Relaxed structures: YAu3

In YAu3, one Au atom in 24 (site 1 of 2) was replaced by Cu, Zn or Ga. All runs used one cell of 32 atoms, in which the atoms and the lattice relaxed.

Cu substituting for Au (site 1 of 2) in YAu3 (Pmmn), 1 in 24, relaxed in r2SCAN:
{"group": "Imm2", "cell": {"a": 9.999, "b": 12.378, "c": 10.188}, "sites": [["Au", "2a", 0, 0, 0.6638], ["Au", "2b", 0, 0.5, 0.1637], ["Au", "2b", 0, 0.5, 0.6656], ["Au", "4d", 0, 0.1178, 0.4115], ["Au", "4d", 0, 0.1187, 0.9229], ["Au", "4d", 0, 0.3778, 0.9187], ["Au", "4d", 0, 0.3793, 0.4202], ["Au", "8e", 0.2445, 0.1236, 0.0834], ["Au", "8e", 0.249, 0.1319, 0.5812], ["Au", "8e", 0.2496, 0.2491, 0.8361], ["Cu", "2a", 0, 0, 0.1561], ["Y", "4c", 0.2496, 0.5, 0.8311], ["Y", "4c", 0.2497, 0, 0.8265], ["Y", "4d", 0, 0.2502, 0.671], ["Y", "4d", 0, 0.2502, 0.1723]]}

Cu substituting for Au (site 1 of 2) in YAu3 (Pmmn), 1 in 24, relaxed in PBEsol:
{"group": "Imm2", "cell": {"a": 9.891, "b": 12.108, "c": 10.164}, "sites": [["Au", "2a", 0, 0, 0.6638], ["Au", "2b", 0, 0.5, 0.1643], ["Au", "2b", 0, 0.5, 0.6646], ["Au", "4d", 0, 0.1195, 0.4132], ["Au", "4d", 0, 0.1201, 0.9223], ["Au", "4d", 0, 0.3777, 0.9185], ["Au", "4d", 0, 0.3779, 0.4199], ["Au", "8e", 0.2454, 0.1245, 0.0829], ["Au", "8e", 0.2495, 0.1293, 0.5814], ["Au", "8e", 0.2498, 0.2495, 0.8365], ["Cu", "2a", 0, 0, 0.1551], ["Y", "4c", 0.2494, 0, 0.3293], ["Y", "4c", 0.2498, 0, 0.8279], ["Y", "4d", 0, 0.2499, 0.172], ["Y", "4d", 0, 0.25, 0.6713]]}

Zn substituting for Au (site 1 of 2) in YAu3 (Pmmn), 1 in 24, relaxed in r2SCAN:
{"group": "Imm2", "cell": {"a": 9.993, "b": 12.467, "c": 10.17}, "sites": [["Au", "2a", 0, 0, 0.6653], ["Au", "2b", 0, 0.5, 0.1654], ["Au", "2b", 0, 0.5, 0.6662], ["Au", "4d", 0, 0.1178, 0.4125], ["Au", "4d", 0, 0.124, 0.9204], ["Au", "4d", 0, 0.3792, 0.9186], ["Au", "4d", 0, 0.3809, 0.4214], ["Au", "8e", 0.2444, 0.1273, 0.0837], ["Au", "8e", 0.2486, 0.1294, 0.5821], ["Au", "8e", 0.2498, 0.2498, 0.8365], ["Y", "4c", 0.2485, 0, 0.8298], ["Y", "4c", 0.2492, 0.5, 0.8303], ["Y", "4d", 0, 0.2508, 0.6695], ["Y", "4d", 0, 0.2536, 0.1739], ["Zn", "2a", 0, 0, 0.1409]]}

Zn substituting for Au (site 1 of 2) in YAu3 (Pmmn), 1 in 24, relaxed in PBEsol:
{"group": "Imm2", "cell": {"a": 9.906, "b": 12.171, "c": 10.143}, "sites": [["Au", "2a", 0, 0, 0.6655], ["Au", "2b", 0, 0.5, 0.1661], ["Au", "2b", 0, 0.5, 0.6652], ["Au", "4d", 0, 0.1194, 0.4143], ["Au", "4d", 0, 0.1244, 0.9204], ["Au", "4d", 0, 0.379, 0.9187], ["Au", "4d", 0, 0.3792, 0.4213], ["Au", "8e", 0.2455, 0.1278, 0.083], ["Au", "8e", 0.249, 0.1275, 0.5818], ["Au", "8e", 0.2499, 0.2499, 0.3363], ["Y", "4c", 0.2489, 0, 0.8303], ["Y", "4c", 0.2496, 0.5, 0.8288], ["Y", "4d", 0, 0.2504, 0.6706], ["Y", "4d", 0, 0.2536, 0.1735], ["Zn", "2a", 0, 0, 0.1433]]}

Ga substituting for Au (site 1 of 2) in YAu3 (Pmmn), 1 in 24, relaxed in r2SCAN:
{"group": "Imm2", "cell": {"a": 9.961, "b": 12.503, "c": 10.194}, "sites": [["Au", "2a", 0, 0, 0.6682], ["Au", "2b", 0, 0.5, 0.1685], ["Au", "2b", 0, 0.5, 0.666], ["Au", "4d", 0, 0.1196, 0.4175], ["Au", "4d", 0, 0.1309, 0.9197], ["Au", "4d", 0, 0.3813, 0.9187], ["Au", "4d", 0, 0.3813, 0.4215], ["Au", "8e", 0.2465, 0.1327, 0.0829], ["Au", "8e", 0.2495, 0.1253, 0.5827], ["Au", "8e", 0.2499, 0.2512, 0.8365], ["Ga", "2a", 0, 0, 0.1271], ["Y", "4c", 0.247, 0, 0.8341], ["Y", "4c", 0.2476, 0, 0.3259], ["Y", "4d", 0, 0.2514, 0.6684], ["Y", "4d", 0, 0.2536, 0.1752]]}

Ga substituting for Au (site 1 of 2) in YAu3 (Pmmn), 1 in 24, relaxed in PBEsol:
{"group": "Imm2", "cell": {"a": 9.884, "b": 12.218, "c": 10.152}, "sites": [["Au", "2a", 0, 0, 0.6672], ["Au", "2b", 0, 0.5, 0.1679], ["Au", "2b", 0, 0.5, 0.6651], ["Au", "4d", 0, 0.1208, 0.4181], ["Au", "4d", 0, 0.1299, 0.9196], ["Au", "4d", 0, 0.3797, 0.4212], ["Au", "4d", 0, 0.3807, 0.9188], ["Au", "8e", 0.2469, 0.1319, 0.0824], ["Au", "8e", 0.2494, 0.125, 0.5822], ["Au", "8e", 0.2496, 0.2489, 0.3365], ["Ga", "2a", 0, 0, 0.1324], ["Y", "4c", 0.2478, 0, 0.8333], ["Y", "4c", 0.2481, 0, 0.3261], ["Y", "4d", 0, 0.2511, 0.6699], ["Y", "4d", 0, 0.2539, 0.1744]]}
